Trigonal Ga3B2P3Sb2 from first principles

The starting structure is that of GaP (F-43m), with 2/5 of the P replaced by Sb and 2/5 of the Ga replaced by B in one ordered arrangement.

Method
VASP relaxed the cell in PBE, with PBE PAW potentials (B, P, Ga_d, Sb), a 520 eV cutoff, Gaussian smearing of 0.1 eV. A copy was also relaxed with the machine-learned potential PET-OMAD-S.

Computing times, on virtual CPUs of a shared server
Method | k-points | One run
PBE (VASP) | 9×9×9 | 2.9 min on 6 CPUs
r2SCAN (VASP) | 9×9×9 | 11 min on 6 CPUs
PET-OMAD-S | n/a | under 1 s on 1 CPU
One run is the wall time to compute the 10-atom cell from scratch, at fixed geometry with those k-points, plus any analysis of its bands, orbitals and charges, which differs between methods.

The density of states is a broadened average over interpolated bands, and can be 20% or more from the value at the Fermi level itself. The formation energy's elemental references include orthorhombic P. A review of the runs doubts the density of states, as the k-mesh, or the interpolation on it, may be too coarse.

Structure
The crystal is trigonal, R3m (No. 160, hexagonal axes), with a = 3.814 Å, c = 47.668 Å. Its sites are B 3a (0, 0, 0.9984), 3a (0, 0, 0.6010); P 3a (0, 0, 0.0397), 3a (0, 0, 0.8555), 3a (0, 0, 0.2563); Ga 3a (0, 0, 0.3905), 3a (0, 0, 0.8065), 3a (0, 0, 0.2065); Sb 3a (0, 0, 0.4464), 3a (0, 0, 0.6491).

Properties
Method | Formation energy (eV/atom) | Volume per atom (Å³) | Bulk modulus (GPa) | Density of states at E_F (states/eV per atom)
PBE | 0.043 | 20.02 | n/a | 0.11
PET-OMAD-S | 0.020 | 19.16 | 83 | n/a

It has no band gap in PBE.

Stability
At 0 K, PET-OMAD-S finds no imaginary vibration in a supercell of 40 atoms. In PBE it is unstable against its elements.